Relaxed structures: In2GaAlP4

In In2GaAlP4, one P atom in 24 (next to 2 Ga and 2 In) was replaced by Si or S. All runs used one cell of 48 atoms, in which the atoms and the lattice relaxed.

In2GaAlP4 (Amm2), relaxed in r2SCAN+D4:
{"group": "Amm2", "cell": {"a": 3.995, "b": 7.991, "c": 11.376}, "sites": [["Al", "2a", 0, 0, 0.0002], ["Ga", "2a", 0, 0, 0.4999], ["In", "4e", 0.5, 0.2496, 0.25], ["P", "2b", 0.5, 0, 0.1136], ["P", "2b", 0.5, 0, 0.6144], ["P", "4d", 0, 0.25, 0.886]]}

Si substituting for P (next to 2 Ga and 2 In) in In2GaAlP4 (Amm2), 1 in 24, relaxed in r2SCAN:
{"group": "C2", "cell": {"a": 17.923, "b": 11.471, "c": 11.333, "beta": 108.59}, "sites": [["Al", "4c", 0.0831, 0.4168, 0.4162], ["Al", "4c", 0.0836, 0.9177, 0.9166], ["Al", "4c", 0.2495, 0.4164, 0.2493], ["Ga", "4c", 0.0833, 0.9171, 0.4175], ["Ga", "4c", 0.0835, 0.4156, 0.9159], ["Ga", "4c", 0.25, 0.9177, 0.251], ["In", "4c", 0.082, 0.6689, 0.1643], ["In", "4c", 0.0829, 0.6668, 0.6671], ["In", "4c", 0.0833, 0.1677, 0.1664], ["In", "4c", 0.0839, 0.1659, 0.6663], ["In", "4c", 0.2485, 0.6655, 0.9997], ["In", "4c", 0.2494, 0.6671, 0.4991], ["P", "2a", 0, 0.0307, 0], ["P", "2b", 0, 0.0309, 0.5], ["P", "2b", 0, 0.5305, 0.5], ["P", "4c", 0.0003, 0.8042, 0.2509], ["P", "4c", 0.0004, 0.3007, 0.7484], ["P", "4c", 0.1662, 0.5305, 0.3325], ["P", "4c", 0.1664, 0.0312, 0.3342], ["P", "4c", 0.1665, 0.8024, 0.5835], ["P", "4c", 0.1666, 0.5299, 0.8319], ["P", "4c", 0.1669, 0.3026, 0.5832], ["P", "4c", 0.1671, 0.8041, 0.0841], ["P", "4c", 0.1672, 0.0305, 0.8333], ["P", "4c", 0.1678, 0.3006, 0.0827], ["Si", "2a", 0, 0.5278, 0]]}

Si substituting for P (next to 2 Ga and 2 In) in In2GaAlP4 (Amm2), 1 in 24, relaxed in PBEsol:
{"group": "C2", "cell": {"a": 17.874, "b": 11.416, "c": 11.295, "beta": 108.58}, "sites": [["Al", "4c", 0.083, 0.4169, 0.4161], ["Al", "4c", 0.0836, 0.9176, 0.9166], ["Al", "4c", 0.2495, 0.4163, 0.2493], ["Ga", "4c", 0.0833, 0.9172, 0.4175], ["Ga", "4c", 0.0837, 0.4155, 0.916], ["Ga", "4c", 0.25, 0.9179, 0.2511], ["In", "4c", 0.0822, 0.6687, 0.1643], ["In", "4c", 0.0828, 0.6669, 0.6672], ["In", "4c", 0.0833, 0.1678, 0.1664], ["In", "4c", 0.0838, 0.166, 0.6662], ["In", "4c", 0.2484, 0.6654, 0.9996], ["In", "4c", 0.2495, 0.6671, 0.4993], ["P", "2a", 0, 0.0309, 0], ["P", "2b", 0, 0.0309, 0.5], ["P", "2b", 0, 0.5308, 0.5], ["P", "4c", 0.0005, 0.8039, 0.2509], ["P", "4c", 0.0005, 0.3006, 0.7488], ["P", "4c", 0.1663, 0.531, 0.3326], ["P", "4c", 0.1664, 0.0313, 0.334], ["P", "4c", 0.1664, 0.8021, 0.5834], ["P", "4c", 0.1664, 0.5299, 0.8319], ["P", "4c", 0.1669, 0.3025, 0.5833], ["P", "4c", 0.1672, 0.0307, 0.8332], ["P", "4c", 0.1673, 0.804, 0.0845], ["P", "4c", 0.1678, 0.3003, 0.0825], ["Si", "2a", 0, 0.528, 0]]}

Si substituting for P (next to 2 Ga and 2 In) in In2GaAlP4 (Amm2), 1 in 24, relaxed in r2SCAN+D4:
{"group": "C2", "cell": {"a": 17.866, "b": 11.434, "c": 11.291, "beta": 108.59}, "sites": [["Al", "4c", 0.083, 0.4168, 0.4161], ["Al", "4c", 0.0836, 0.9177, 0.9166], ["Al", "4c", 0.2495, 0.4164, 0.2493], ["Ga", "4c", 0.0833, 0.9171, 0.4175], ["Ga", "4c", 0.0837, 0.4155, 0.916], ["Ga", "4c", 0.25, 0.9178, 0.251], ["In", "4c", 0.0821, 0.6689, 0.1642], ["In", "4c", 0.0828, 0.6669, 0.6671], ["In", "4c", 0.0833, 0.1677, 0.1664], ["In", "4c", 0.0839, 0.166, 0.6663], ["In", "4c", 0.2484, 0.6655, 0.9998], ["In", "4c", 0.2494, 0.6671, 0.4991], ["P", "2a", 0, 0.0307, 0], ["P", "2b", 0, 0.0308, 0.5], ["P", "2b", 0, 0.5305, 0.5], ["P", "4c", 0.0003, 0.8042, 0.2508], ["P", "4c", 0.0004, 0.3008, 0.7485], ["P", "4c", 0.1662, 0.5305, 0.3325], ["P", "4c", 0.1664, 0.0312, 0.3342], ["P", "4c", 0.1665, 0.8024, 0.5835], ["P", "4c", 0.1665, 0.5298, 0.8319], ["P", "4c", 0.1669, 0.3027, 0.5832], ["P", "4c", 0.1672, 0.8042, 0.0842], ["P", "4c", 0.1672, 0.0304, 0.8332], ["P", "4c", 0.1679, 0.3005, 0.0827], ["Si", "2a", 0, 0.5277, 0]]}

S substituting for P (next to 2 Ga and 2 In) in In2GaAlP4 (Amm2), 1 in 24, relaxed in r2SCAN:
{"group": "C2", "cell": {"a": 17.981, "b": 11.426, "c": 11.361, "beta": 108.64}, "sites": [["Al", "4c", 0.0832, 0.4161, 0.417], ["Al", "4c", 0.0833, 0.9166, 0.9166], ["Al", "4c", 0.2495, 0.9163, 0.7501], ["Ga", "4c", 0.0833, 0.9172, 0.417], ["Ga", "4c", 0.087, 0.4133, 0.9127], ["Ga", "4c", 0.2496, 0.917, 0.2509], ["In", "4c", 0.0832, 0.1663, 0.1667], ["In", "4c", 0.0833, 0.1672, 0.6661], ["In", "4c", 0.0836, 0.6669, 0.6656], ["In", "4c", 0.0853, 0.6713, 0.1708], ["In", "4c", 0.249, 0.167, 0.9993], ["In", "4c", 0.2498, 0.6669, 0.4993], ["P", "2a", 0, 0.0297, 0], ["P", "2b", 0, 0.031, 0.5], ["P", "2b", 0, 0.5299, 0.5], ["P", "4c", 0.0003, 0.3023, 0.25], ["P", "4c", 0.0009, 0.8022, 0.7499], ["P", "4c", 0.166, 0.5293, 0.3318], ["P", "4c", 0.1663, 0.0302, 0.8329], ["P", "4c", 0.1663, 0.3026, 0.0839], ["P", "4c", 0.1666, 0.0312, 0.3341], ["P", "4c", 0.1668, 0.3023, 0.5834], ["P", "4c", 0.1668, 0.8024, 0.5829], ["P", "4c", 0.167, 0.8024, 0.0822], ["P", "4c", 0.1679, 0.5323, 0.8326], ["S", "2a", 0, 0.5311, 0]]}

S substituting for P (next to 2 Ga and 2 In) in In2GaAlP4 (Amm2), 1 in 24, relaxed in PBEsol:
{"group": "C2", "cell": {"a": 17.913, "b": 11.376, "c": 11.324, "beta": 108.52}, "sites": [["Al", "4c", 0.0832, 0.416, 0.4172], ["Al", "4c", 0.0832, 0.9165, 0.9165], ["Al", "4c", 0.2494, 0.9161, 0.75], ["Ga", "4c", 0.0833, 0.9171, 0.4169], ["Ga", "4c", 0.0867, 0.4132, 0.9131], ["Ga", "4c", 0.2497, 0.9167, 0.2507], ["In", "4c", 0.0832, 0.1672, 0.6662], ["In", "4c", 0.0833, 0.166, 0.1668], ["In", "4c", 0.0836, 0.6668, 0.6656], ["In", "4c", 0.0854, 0.6711, 0.1708], ["In", "4c", 0.2489, 0.167, 0.9992], ["In", "4c", 0.2497, 0.6668, 0.4991], ["P", "2a", 0, 0.0301, 0], ["P", "2b", 0, 0.0313, 0.5], ["P", "2b", 0, 0.5303, 0.5], ["P", "4c", 0.0004, 0.3023, 0.2499], ["P", "4c", 0.0008, 0.8022, 0.7497], ["P", "4c", 0.1661, 0.5294, 0.3319], ["P", "4c", 0.1662, 0.0306, 0.8328], ["P", "4c", 0.1662, 0.3026, 0.084], ["P", "4c", 0.1667, 0.8023, 0.5826], ["P", "4c", 0.1668, 0.0313, 0.3341], ["P", "4c", 0.1668, 0.3022, 0.5836], ["P", "4c", 0.1671, 0.8024, 0.0823], ["P", "4c", 0.1678, 0.5328, 0.8329], ["S", "2a", 0, 0.5312, 0]]}

S substituting for P (next to 2 Ga and 2 In) in In2GaAlP4 (Amm2), 1 in 24, relaxed in r2SCAN+D4:
{"group": "C2", "cell": {"a": 17.919, "b": 11.389, "c": 11.317, "beta": 108.73}, "sites": [["Al", "4c", 0.0832, 0.4164, 0.417], ["Al", "4c", 0.0833, 0.9169, 0.9165], ["Al", "4c", 0.2495, 0.9165, 0.7501], ["Ga", "4c", 0.0832, 0.9173, 0.417], ["Ga", "4c", 0.087, 0.4136, 0.9127], ["Ga", "4c", 0.2495, 0.9171, 0.251], ["In", "4c", 0.0832, 0.1663, 0.1667], ["In", "4c", 0.0833, 0.1672, 0.6661], ["In", "4c", 0.0836, 0.6669, 0.6656], ["In", "4c", 0.0852, 0.6712, 0.1706], ["In", "4c", 0.249, 0.167, 0.9992], ["In", "4c", 0.2497, 0.6668, 0.4991], ["P", "2a", 0, 0.0297, 0], ["P", "2b", 0, 0.0306, 0.5], ["P", "2b", 0, 0.5298, 0.5], ["P", "4c", 0.0002, 0.3023, 0.2499], ["P", "4c", 0.0009, 0.8022, 0.7499], ["P", "4c", 0.1659, 0.5291, 0.3317], ["P", "4c", 0.1663, 0.0301, 0.8329], ["P", "4c", 0.1663, 0.3027, 0.0838], ["P", "4c", 0.1665, 0.0309, 0.3341], ["P", "4c", 0.1668, 0.3023, 0.5834], ["P", "4c", 0.1668, 0.8024, 0.5829], ["P", "4c", 0.167, 0.8023, 0.0823], ["P", "4c", 0.1679, 0.532, 0.8326], ["S", "2a", 0, 0.5304, 0]]}
